Computed properties of NiAg5In4 (C2/m)

NiAg5In4 was modelled from NiAu5In4 (C2/m) by replacing Au by Ag.

We optimised the atoms and lattice with plane-wave r2SCAN in our DFT code, keeping the symmetry. For comparison we relaxed it with PBEsol (our DFT code), the machine-learned potential PET-OMat-S and TM (VASP).

Computing times, on virtual CPUs of a shared Intel Xeon server
Method | k-points | One run
r2SCAN (our DFT code) | 7×6×7 | 3.9 min on 1 CPU
PBEsol (our DFT code) | 7×6×7 | 2.4 min on 1 CPU
r2SCAN+rVV10 (our DFT code) | 7×6×7 | 2.1 min on 4 CPUs
TM (VASP) | 7×6×7 | not given
HSE06 (our DFT code) | 7×6×7 | 1.7 min on 12 CPUs
PET-OMat-S | n/a | under 1 s on 1 CPU
One run is the wall time to compute the 10-atom cell from scratch, at fixed geometry with those k-points, plus any analysis of its bands, orbitals and charges, which differs between methods.

r2SCAN: This metal's shear constants change too much with the k-mesh or smearing to give. The properties listed below are for a state with no moment on Ni. TM is Tao and Mo's meta-GGA, which comes from an expansion of the density matrix. The density of states is a broadened average over interpolated bands, and can be 20% or more from the value at the Fermi level itself.

data_NiAg5In4
_symmetry_space_group_name_H-M 'C2/m'
_symmetry_Int_Tables_number 12
_cell_length_a 17.837
_cell_length_b 4.217
_cell_length_c 5.535
_cell_angle_alpha 90
_cell_angle_beta 99.14
_cell_angle_gamma 90
loop_
_atom_site_label
_atom_site_fract_x
_atom_site_fract_y
_atom_site_fract_z
Ni1 0 0 0
In1 0.1308 0 0.2755
In2 0.4345 0 0.1686
Ag1 0 0 0.5
Ag2 0.7202 0 0.1147
Ag3 0.3001 0 0.3994

At 0 K, PBEsol finds no imaginary vibration at the zone centre.

Property | r2SCAN | PBEsol | PET-OMat-S | TM
Formation energy (eV/atom) | 0.007 | 0.016 | 0.002 | 0.058
Volume per atom (Å³) | 20.55 | 19.96 | 21.31 | 19.99
Bulk modulus (GPa) | 76 | 83 | 64 | n/a
Density of states at E_F (states/eV per atom) | 0.41 | 0.43 | n/a | 0.43
Shear modulus (GPa) | n/a | 15 | 14 | n/a
Debye temperature from elasticity (K) | n/a | 162 | 160 | n/a
Highest phonon at Γ (cm⁻¹) | n/a | 218 | 208 | n/a

It has no band gap in r2SCAN. It has none in HSE06 either.